Crystal record: Li2H2NCl (Pm)

Li2H2NCl was built from Ag2H2PCl (Pm; itself made from NaOH by substitution) by replacing Ag by Li, then replacing P by N.

Structure relaxed by PBE in the program VASP.

Computing times, on virtual CPUs of a shared server
Method | k-points | One run
PBE (VASP) | 11×11×6 | 2.1 min on 1 CPU
One run is the wall time to compute the 6-atom cell from scratch, at fixed geometry with those k-points, plus any analysis of its bands, orbitals and charges, which differs between methods.

An atom moved by 1.1 Å as the cell relaxed, so its bonds may not be those that it was built with. A machine-learned potential finds that this structure, once disturbed, distorts and gains at least 230 meV per atom.

The crystal is monoclinic (Pm). Its primitive cell in POSCAR format:
Li2H2NCl
1.0
0 0.3273 3.4261
-2.8963 0 0
0 -6.0025 4.1143
H N Cl Li
2 1 1 2
Direct
0.7346 0 0.5633
0.3568 0.5 0.6029
0.6617 0.5 0.5992
0.7057 0 0.1119
0.5015 0 0.836
0.0398 0.5 0.2868

Band gap (eV): PBE gives 2.86
Formation energy (eV/atom): PBE gives −0.673
Volume per atom (Å³): PBE gives 10.58
Harmonic-mean electron mass (m_e): PBE gives 0.417

In PBE the gap is indirect; the valence edge is mainly N p; the conduction edge is mainly N s and H s. The machine-learned potential PET-OMat-S has no result, as its relaxation didn't settle in 90 steps.